Crystal record: Mn3Ni3Cd2C2 (P4mm)

This crystal was modelled from Co3Ni3Cd2C2 (Pmmm; itself made from MgCNi3 by substitution) by rearranging the Co and Ni atoms into a pattern of space group P4mm, then replacing Co by Mn.

We optimised the atoms and lattice with plane-wave PBE in VASP, keeping the symmetry. For comparison we relaxed it with the machine-learned potential PET-OMat-S.

Computing times, on virtual CPUs of a shared server
Method | k-points | One run
PBE (VASP) | 8×8×4 | 3.8 min on 6 CPUs
PET-OMat-S | n/a | under 1 s on 1 CPU
One run is the wall time to compute the 10-atom cell from scratch, at fixed geometry with those k-points, plus any analysis of its bands, orbitals and charges, which differs between methods.

The formation energy's elemental references include diamond-cubic C and antiferromagnetic fcc Mn. The spins were started parallel, and another order may lie lower.

Property | PBE | PET-OMat-S
Formation energy (eV/atom) | 0.026 | 0.013
Spin moment per atom (μB) | 0.63 | n/a
Volume per atom (Å³) | 11.97 | 11.94
Bulk modulus (GPa) | n/a | 132

It has no band gap in PBE, and the states at the Fermi level are mainly Mn d and Ni d.

At 0 K, PET-OMat-S finds no imaginary vibration in a supercell of 40 atoms. In PBE it is unstable against its elements.

The crystal is tetragonal (P4mm). Its primitive cell in JSON:
{"lattice_angstrom": [[0.0, -2.768, 2.768], [0.0, 2.768, 2.768], [-7.8114, 0.0, 0.0]], "species": ["C", "C", "Mn", "Mn", "Mn", "Ni", "Ni", "Ni", "Cd", "Cd"], "fractional": [[0.5, 0.5, 0.251], [0.5, 0.5, 0.7543], [0.5, 0.0, 0.251], [0.5, 0.5, 0.5105], [0.0, 0.5, 0.251], [0.5, 0.0, 0.7505], [0.5, 0.5, 0.9992], [0.0, 0.5, 0.7505], [0.0, 0.0, 0.9929], [0.0, 0.0, 0.5066]]}